Relaxed structures: Ta2O5

In Ta2O5, one Ta atom in 8 was replaced by Zr, Nb or Mo. All runs used one cell of 28 atoms, in which the atoms and the lattice relaxed.

Mo substituting for Ta in Ta2O5 (Pbam), 1 in 8, spin-polarized, relaxed in PBEsol (GPAW):
28
Lattice="-0.0061 -5.6494 3.5446 0.0061 5.6494 3.5446 -12.0014 -0.0127 0" pbc="T T T"
O -5.984 -2.823 1.772
O -8.776 -2.268 1.772
Ta -4.284 -1.937 1.772
Ta -10.317 -0.918 1.772
O -2.78 -0.555 1.772
O -11.993 -0.014 1.772
O -9.226 0.549 1.772
Ta -1.687 0.896 1.772
Ta -7.745 1.905 1.772
O -3.192 2.292 1.772
O -6 2.777 1.772
O -7.364 -4.379 3.546
O -1.378 -4.139 3.52
O -10.647 -1.568 3.547
O -7.358 1.271 3.543
O -10.641 4.082 3.542
O -4.597 4.387 3.532
O -4.603 -1.263 3.557
O -1.372 1.511 3.57
O -8.802 -2.268 5.317
Ta -4.365 -1.972 5.317
Ta -10.338 -0.87 5.317
O -2.745 -0.527 5.317
O -0.01 0.041 5.317
O -9.211 0.565 5.317
Mo -1.728 0.862 5.317
Ta -7.686 1.926 5.317
O -3.19 2.261 5.317
